Relaxed structures: ZrPtS3Se

In ZrPtS3Se, one S atom in 12 (site 3 of 3) was replaced by Cl or Sb. All runs used one cell of 24 atoms, in which the atoms and the lattice relaxed.

ZrPtS3Se (P3m1), relaxed in vdW-DF3-opt2 (Quantum ESPRESSO):
{"group": "P3m1", "cell": {"a": 3.647, "c": 11.015}, "sites": [["Pt", "1c", "2/3", "1/3", 0.9925], ["S", "1a", 0, 0, 0.3703], ["S", "1a", 0, 0, 0.8829], ["S", "1b", "1/3", "2/3", 0.6362], ["Se", "1b", "1/3", "2/3", 0.114], ["Zr", "1c", "2/3", "1/3", 0.504]]}

Cl substituting for S (site 3 of 3) in ZrPtS3Se (P3m1), 1 in 12, spin-polarized, relaxed in r2SCAN+D3(BJ) (VASP):
{"group": "P3m1", "cell": {"a": 7.257, "c": 11.292}, "sites": [["Cl", "1a", 0, 0, 0.3683], ["Pt", "1b", "1/3", "2/3", 0.9916], ["Pt", "3d", 0.3334, 0.1667, 0.9912], ["S", "1a", 0, 0, 0.8845], ["S", "1c", "2/3", "1/3", 0.6393], ["S", "3d", 0.0003, 0.5002, 0.8848], ["S", "3d", 0.1651, 0.3303, 0.6335], ["S", "3d", 0.5013, 0.0025, 0.3741], ["Se", "1c", "2/3", "1/3", 0.1095], ["Se", "3d", 0.1665, 0.3331, 0.1091], ["Zr", "1b", "1/3", "2/3", 0.5049], ["Zr", "3d", 0.343, 0.1715, 0.5079]]}

Cl substituting for S (site 3 of 3) in ZrPtS3Se (P3m1), 1 in 12, spin-polarized, relaxed in rev-vdW-DF2 (VASP):
{"group": "P3m1", "cell": {"a": 7.273, "c": 11.196}, "sites": [["Cl", "1a", 0, 0, 0.367], ["Pt", "1b", "1/3", "2/3", 0.9908], ["Pt", "3d", 0.3334, 0.1667, 0.9905], ["S", "1a", 0, 0, 0.8818], ["S", "1c", "2/3", "1/3", 0.6419], ["S", "3d", 0.0003, 0.5001, 0.8822], ["S", "3d", 0.1651, 0.3302, 0.636], ["S", "3d", 0.5012, 0.0025, 0.3723], ["Se", "1c", "2/3", "1/3", 0.1117], ["Se", "3d", 0.1666, 0.3332, 0.1112], ["Zr", "1b", "1/3", "2/3", 0.5054], ["Zr", "3d", 0.3431, 0.1715, 0.5082]]}

Sb substituting for S (site 3 of 3) in ZrPtS3Se (P3m1), 1 in 12, relaxed in r2SCAN+D3(BJ) (VASP):
{"group": "P3m1", "cell": {"a": 7.31, "c": 11.038}, "sites": [["Pt", "1b", "1/3", "2/3", 0.9926], ["Pt", "3d", 0.3338, 0.1669, 0.996], ["S", "1a", 0, 0, 0.8875], ["S", "1c", "2/3", "1/3", 0.6393], ["S", "3d", 0.0007, 0.5003, 0.3719], ["S", "3d", 0.1663, 0.3326, 0.6342], ["S", "3d", 0.5014, 0.0029, 0.8871], ["Sb", "1a", 0, 0, 0.3271], ["Se", "1c", "2/3", "1/3", 0.1154], ["Se", "3d", 0.1667, 0.3334, 0.1147], ["Zr", "1b", "1/3", "2/3", 0.5025], ["Zr", "3d", 0.3401, 0.17, 0.508]]}

Sb substituting for S (site 3 of 3) in ZrPtS3Se (P3m1), 1 in 12, relaxed in rev-vdW-DF2 (VASP):
{"group": "P3m1", "cell": {"a": 7.326, "c": 10.974}, "sites": [["Pt", "1b", "1/3", "2/3", 0.991], ["Pt", "3d", 0.3338, 0.1669, 0.995], ["S", "1a", 0, 0, 0.8848], ["S", "1c", "2/3", "1/3", 0.6423], ["S", "3d", 0.0006, 0.5003, 0.3707], ["S", "3d", 0.1665, 0.333, 0.6366], ["S", "3d", 0.5016, 0.0032, 0.8842], ["Sb", "1a", 0, 0, 0.3268], ["Se", "1c", "2/3", "1/3", 0.1173], ["Se", "3d", 0.167, 0.3339, 0.1162], ["Zr", "1b", "1/3", "2/3", 0.5031], ["Zr", "3d", 0.3407, 0.1703, 0.5089]]}

Sb substituting for S (site 3 of 3) in ZrPtS3Se (P3m1), 1 in 12, relaxed in vdW-DF3-opt2 (Quantum ESPRESSO):
{"group": "P3m1", "cell": {"a": 7.317, "c": 10.934}, "sites": [["Pt", "1b", "1/3", "2/3", 0.9906], ["Pt", "3d", 0.3338, 0.1669, 0.9945], ["S", "1a", 0, 0, 0.8839], ["S", "1c", "2/3", "1/3", 0.6433], ["S", "3d", 0.0005, 0.5003, 0.3707], ["S", "3d", 0.1665, 0.333, 0.6375], ["S", "3d", 0.5016, 0.0032, 0.8834], ["Sb", "1a", 0, 0, 0.3274], ["Se", "1c", "2/3", "1/3", 0.1171], ["Se", "3d", 0.167, 0.3341, 0.1159], ["Zr", "1b", "1/3", "2/3", 0.5035], ["Zr", "3d", 0.3408, 0.1704, 0.5094]]}
